Crystal record: Cr2Ru5Rh5 (Pmma)

Cr2Ru5Rh5 was modelled from CrRh5 (P4/mmm) by making a 2 + 2 superlattice of Rh and Ru (110) planes ({100} on the underlying cubic axes).

We optimised the atoms and lattice with plane-wave r2SCAN in VASP, keeping the symmetry. For comparison we relaxed it with PBEsol (VASP).

Computing times, on virtual CPUs of a shared Intel Xeon server
Method | k-points | One run
r2SCAN (VASP) | 8×4×3 | not given
r2SCAN (GPAW) | 8×4×3 | 40 min on 8 CPUs
PBEsol (VASP) | 8×4×3 | not given
TASK (VASP) | 8×4×3 | not given
One run is the wall time to compute the 24-atom cell from scratch, at fixed geometry with those k-points, plus any analysis of its bands, orbitals and charges, which differs between methods.

The properties listed below are for a state with no moment on Cr. The density of states is a broadened average over interpolated bands, and can be 20% or more from the value at the Fermi level itself. The k-mesh alone can make changes of about 3% in the density of states, so its trend here is hardly resolved.

Property | Method and value
Formation energy (eV/atom) | r2SCAN gives 0.087, PBEsol gives 0.029
Volume per atom (Å³) | r2SCAN gives 13.32, PBEsol gives 13.09
Density of states within 0.4 eV of E_F (states/eV per atom) | r2SCAN gives 1.09, PBEsol gives 1.12

It has no band gap in r2SCAN, and the states at the Fermi level are mainly Ru d, Rh d and Cr d.

At 0 K, the machine-learned potential SevenNet-0 finds it unstable, with imaginary vibration at the zone centre (down to 37i cm⁻¹). In r2SCAN it is unstable against its elements.

The crystal is orthorhombic (Pmma). Its primitive cell in extended XYZ format, in Å:
24
Lattice="0 3.7731 0 0 0 7.564 11.1983 0 0" pbc="T T T"
Cr 0 0 0.005
Cr 0 0 3.758
Cr 0 1.887 1.886
Cr 0 1.887 5.697
Ru 5.599 1.887 0.03
Ru 5.599 0 1.861
Ru 7.499 0 0.029
Ru 7.499 1.887 1.862
Ru 3.7 0 0.029
Ru 3.7 1.887 1.862
Ru 9.432 1.887 0.004
Ru 9.432 0 1.887
Ru 1.766 1.887 0.004
Ru 1.766 0 1.887
Rh 5.599 1.887 3.752
Rh 5.599 0 5.703
Rh 7.488 0 3.76
Rh 7.488 1.887 5.695
Rh 3.71 0 3.76
Rh 3.71 1.887 5.695
Rh 9.466 1.887 3.774
Rh 9.466 0 5.681
Rh 1.733 1.887 3.774
Rh 1.733 0 5.681